Relaxed structures: Nb

Hydrostatic pressure was applied to Nb. The atoms and the lattice relaxed at each pressure.

Nb (Im-3m), at 5 GPa, relaxed in LDA (VASP):
{"group": "Im-3m", "cell": {"a": 3.236}, "sites": [["Nb", "2a", 0, 0, 0]]}

Nb (Im-3m), at 10 GPa, relaxed in LDA (VASP):
{"group": "Im-3m", "cell": {"a": 3.212}, "sites": [["Nb", "2a", 0, 0, 0]]}

Nb (Im-3m), at 15 GPa, relaxed in LDA (VASP):
{"group": "Im-3m", "cell": {"a": 3.19}, "sites": [["Nb", "2a", 0, 0, 0]]}

Nb (Im-3m), at 20 GPa, relaxed in PBEsol (our DFT code):
{"group": "Im-3m", "cell": {"a": 3.171}, "sites": [["Nb", "2a", 0, 0, 0]]}

Nb (Im-3m), at 20 GPa, relaxed in LDA (VASP):
{"group": "Im-3m", "cell": {"a": 3.17}, "sites": [["Nb", "2a", 0, 0, 0]]}

Nb (Im-3m), at 20 GPa, relaxed in r2SCAN (our DFT code):
{"group": "Im-3m", "cell": {"a": 3.197}, "sites": [["Nb", "2a", 0, 0, 0]]}
